Relaxed structures: GeSb2Te4

In GeSb2Te4, every Te atom was replaced by S or Se. Each began in the structure of GeSb2Te4, and the atoms and the lattice relaxed within its symmetry.

GeSb2Te4 (I-4m2), unstable to distortion according to a learned potential, relaxed in LAK (VASP):
{"group": "I-4m2", "cell": {"a": 6.206, "c": 12.342}, "sites": [["Ge", "2a", 0, 0, 0], ["Sb", "2b", 0, 0, 0.5], ["Sb", "2d", 0, 0.5, 0.75], ["Te", "4e", 0, 0, 0.247], ["Te", "4f", 0, 0.5, 0.0003]]}

GeSb2Te4 (I-4m2), unstable to distortion according to a learned potential, relaxed in LDA (SIESTA):
{"group": "I-4m2", "cell": {"a": 6.027, "c": 11.871}, "sites": [["Ge", "2a", 0, 0, 0], ["Sb", "2b", 0, 0, 0.5], ["Sb", "2d", 0, 0.5, 0.75], ["Te", "4e", 0, 0, 0.2451], ["Te", "4f", 0, 0.5, 0.0074]]}

GeSb2S4 (I-4m2), unstable to distortion according to a learned potential, relaxed in r2SCAN (our DFT code):
{"group": "I-4m2", "cell": {"a": 5.461, "c": 10.823}, "sites": [["Ge", "2a", 0, 0, 0], ["S", "4e", 0, 0, 0.2486], ["S", "4f", 0, 0.5, 0], ["Sb", "2b", 0, 0, 0.5], ["Sb", "2d", 0, 0.5, 0.75]]}

GeSb2S4 (I-4m2), unstable to distortion according to a learned potential, relaxed in LAK (VASP):
{"group": "I-4m2", "cell": {"a": 5.548, "c": 11.036}, "sites": [["Ge", "2a", 0, 0, 0], ["S", "4e", 0, 0, 0.2509], ["S", "4f", 0, 0.5, 0.5032], ["Sb", "2b", 0, 0, 0.5], ["Sb", "2d", 0, 0.5, 0.75]]}

GeSb2S4 (I-4m2), unstable to distortion according to a learned potential, relaxed in LDA (SIESTA):
{"group": "I-4m2", "cell": {"a": 5.43, "c": 10.689}, "sites": [["Ge", "2a", 0, 0, 0], ["S", "4e", 0, 0, 0.2466], ["S", "4f", 0, 0.5, 0.0041], ["Sb", "2b", 0, 0, 0.5], ["Sb", "2d", 0, 0.5, 0.75]]}

GeSb2Se4 (I-4m2), unstable to distortion according to a learned potential, relaxed in LAK (VASP):
{"group": "I-4m2", "cell": {"a": 5.805, "c": 11.507}, "sites": [["Ge", "2a", 0, 0, 0], ["Sb", "2b", 0, 0, 0.5], ["Sb", "2d", 0, 0.5, 0.75], ["Se", "4e", 0, 0, 0.2491], ["Se", "4f", 0, 0.5, 0.5007]]}

GeSb2Se4 (I-4m2), unstable to distortion according to a learned potential, relaxed in LDA (SIESTA):
{"group": "I-4m2", "cell": {"a": 5.675, "c": 11.152}, "sites": [["Ge", "2a", 0, 0, 0], ["Sb", "2b", 0, 0, 0.5], ["Sb", "2d", 0, 0.5, 0.75], ["Se", "4e", 0, 0, 0.2463], ["Se", "4f", 0, 0.5, 0.0063]]}
